Relaxed structures: La4NiGa3

In La4NiGa3, one La atom in 16 (9-fold site) was replaced by Y or Zr. All runs used one cell of 32 atoms, in which the atoms and the lattice relaxed.

La4NiGa3 (Pmm2), relaxed in PBEsol:
{"group": "Pmm2", "cell": {"a": 4.229, "b": 4.488, "c": 10.612}, "sites": [["Ga", "1b", 0, 0.5, 0.7642], ["Ga", "1c", 0.5, 0, 0.3861], ["Ga", "1d", 0.5, 0.5, 0.9038], ["La", "1a", 0, 0, 0.0034], ["La", "1b", 0, 0.5, 0.4571], ["La", "1c", 0.5, 0, 0.6877], ["La", "1d", 0.5, 0.5, 0.1879], ["Ni", "1a", 0, 0, 0.2688]]}

La4NiGa3 (Pmm2), relaxed in HSE06:
{"group": "Pmm2", "cell": {"a": 4.338, "b": 4.588, "c": 10.733}, "sites": [["Ga", "1b", 0, 0.5, 0.7647], ["Ga", "1c", 0.5, 0, 0.3848], ["Ga", "1d", 0.5, 0.5, 0.9044], ["La", "1a", 0, 0, 0.0008], ["La", "1b", 0, 0.5, 0.4547], ["La", "1c", 0.5, 0, 0.6897], ["La", "1d", 0.5, 0.5, 0.1905], ["Ni", "1a", 0, 0, 0.2695]]}

Y substituting for La (9-fold site) in La4NiGa3 (Pmm2), 1 in 16, relaxed in r2SCAN:
{"group": "Fmm2", "cell": {"a": 9.146, "b": 17.245, "c": 21.269}, "sites": [["Ga", "4a", 0, 0, 0.3682], ["Ga", "4a", 0, 0, 0.8716], ["Ga", "8c", 0, 0.1229, 0.7982], ["Ga", "8c", 0, 0.1246, 0.2992], ["Ga", "8c", 0, 0.2491, 0.867], ["Ga", "16e", 0.2444, 0.1227, 0.0569], ["La", "4a", 0, 0, 0.5242], ["La", "8b", 0.25, 0.25, 0.2494], ["La", "8c", 0, 0.1236, 0.1564], ["La", "8c", 0, 0.13, 0.654], ["La", "8c", 0, 0.2499, 0.0226], ["La", "8d", 0.2465, 0, 0.7483], ["La", "16e", 0.2492, 0.1245, 0.906], ["Ni", "8b", 0.25, 0.25, 0.1125], ["Ni", "8d", 0.2453, 0, 0.114], ["Y", "4a", 0, 0, 0.023]]}

Y substituting for La (9-fold site) in La4NiGa3 (Pmm2), 1 in 16, relaxed in PBEsol:
{"group": "Fmm2", "cell": {"a": 8.917, "b": 16.925, "c": 21.184}, "sites": [["Ga", "4a", 0, 0, 0.1313], ["Ga", "4a", 0, 0, 0.6285], ["Ga", "8c", 0, 0.123, 0.7018], ["Ga", "8c", 0, 0.1243, 0.2013], ["Ga", "8c", 0, 0.2494, 0.6329], ["Ga", "16e", 0.2442, 0.1226, 0.4442], ["La", "4a", 0, 0, 0.9774], ["La", "8b", 0.25, 0.25, 0.2513], ["La", "8c", 0, 0.1258, 0.3431], ["La", "8c", 0, 0.1289, 0.8449], ["La", "8c", 0, 0.2492, 0.9787], ["La", "8d", 0.2481, 0, 0.7523], ["La", "16e", 0.2496, 0.1248, 0.5931], ["Ni", "8b", 0.25, 0.25, 0.3866], ["Ni", "8d", 0.2448, 0, 0.3844], ["Y", "4a", 0, 0, 0.4774]]}

Y substituting for La (9-fold site) in La4NiGa3 (Pmm2), 1 in 16, relaxed in HSE06:
{"group": "Fmm2", "cell": {"a": 9.116, "b": 17.334, "c": 21.428}, "sites": [["Ga", "4a", 0, 0, 0.1331], ["Ga", "4a", 0, 0, 0.6289], ["Ga", "8c", 0, 0.1231, 0.7021], ["Ga", "8c", 0, 0.1256, 0.2015], ["Ga", "8c", 0, 0.2483, 0.6325], ["Ga", "16e", 0.2442, 0.1227, 0.443], ["La", "4a", 0, 0, 0.9731], ["La", "8b", 0.25, 0.25, 0.2492], ["La", "8c", 0, 0.119, 0.3436], ["La", "8c", 0, 0.137, 0.8466], ["La", "8c", 0, 0.2477, 0.4793], ["La", "8d", 0.2428, 0, 0.7511], ["La", "16e", 0.2496, 0.1238, 0.0939], ["Ni", "8b", 0.25, 0.25, 0.3873], ["Ni", "8d", 0.2493, 0, 0.8851], ["Y", "4a", 0, 0, 0.4791]]}

Zr substituting for La (9-fold site) in La4NiGa3 (Pmm2), 1 in 16, relaxed in r2SCAN:
{"group": "Fmm2", "cell": {"a": 9.084, "b": 17.186, "c": 21.24}, "sites": [["Ga", "4a", 0, 0, 0.3701], ["Ga", "4a", 0, 0, 0.8734], ["Ga", "8c", 0, 0.1224, 0.7977], ["Ga", "8c", 0, 0.1235, 0.2998], ["Ga", "8c", 0, 0.25, 0.8661], ["Ga", "16e", 0.2399, 0.1209, 0.0554], ["La", "4a", 0, 0, 0.525], ["La", "8b", 0.25, 0.25, 0.2495], ["La", "8c", 0, 0.1271, 0.6532], ["La", "8c", 0, 0.1298, 0.1567], ["La", "8c", 0, 0.2483, 0.5207], ["La", "8d", 0.2499, 0, 0.7482], ["La", "16e", 0.2465, 0.123, 0.9069], ["Ni", "8b", 0.25, 0.25, 0.1104], ["Ni", "8d", 0.2261, 0, 0.1129], ["Zr", "4a", 0, 0, 0.0333]]}

Zr substituting for La (9-fold site) in La4NiGa3 (Pmm2), 1 in 16, relaxed in PBEsol:
{"group": "Fmm2", "cell": {"a": 8.837, "b": 16.863, "c": 21.177}, "sites": [["Ga", "4a", 0, 0, 0.3696], ["Ga", "4a", 0, 0, 0.8742], ["Ga", "8c", 0, 0.1219, 0.7979], ["Ga", "8c", 0, 0.1237, 0.2994], ["Ga", "8c", 0, 0.2498, 0.8663], ["Ga", "16e", 0.2381, 0.12, 0.0544], ["La", "4a", 0, 0, 0.5222], ["La", "8b", 0.25, 0.25, 0.249], ["La", "8c", 0, 0.1271, 0.6541], ["La", "8c", 0, 0.1325, 0.1577], ["La", "8c", 0, 0.2475, 0.5194], ["La", "8d", 0.2486, 0, 0.2472], ["La", "16e", 0.2475, 0.1236, 0.9079], ["Ni", "8b", 0.25, 0.25, 0.1104], ["Ni", "8d", 0.2295, 0, 0.1159], ["Zr", "4a", 0, 0, 0.032]]}

Zr substituting for La (9-fold site) in La4NiGa3 (Pmm2), 1 in 16, relaxed in HSE06:
{"group": "Fmm2", "cell": {"a": 9.051, "b": 17.271, "c": 21.391}, "sites": [["Ga", "4a", 0, 0, 0.3689], ["Ga", "4a", 0, 0, 0.8737], ["Ga", "8c", 0, 0.1223, 0.7978], ["Ga", "8c", 0, 0.1244, 0.2992], ["Ga", "8c", 0, 0.2493, 0.8666], ["Ga", "16e", 0.2394, 0.1202, 0.055], ["La", "4a", 0, 0, 0.5258], ["La", "8b", 0.25, 0.25, 0.2508], ["La", "8c", 0, 0.1247, 0.1564], ["La", "8c", 0, 0.1321, 0.6529], ["La", "8c", 0, 0.2497, 0.5198], ["La", "8d", 0.2474, 0, 0.7493], ["La", "16e", 0.2476, 0.1224, 0.9072], ["Ni", "8b", 0.25, 0.25, 0.1104], ["Ni", "8d", 0.2284, 0, 0.1137], ["Zr", "4a", 0, 0, 0.031]]}
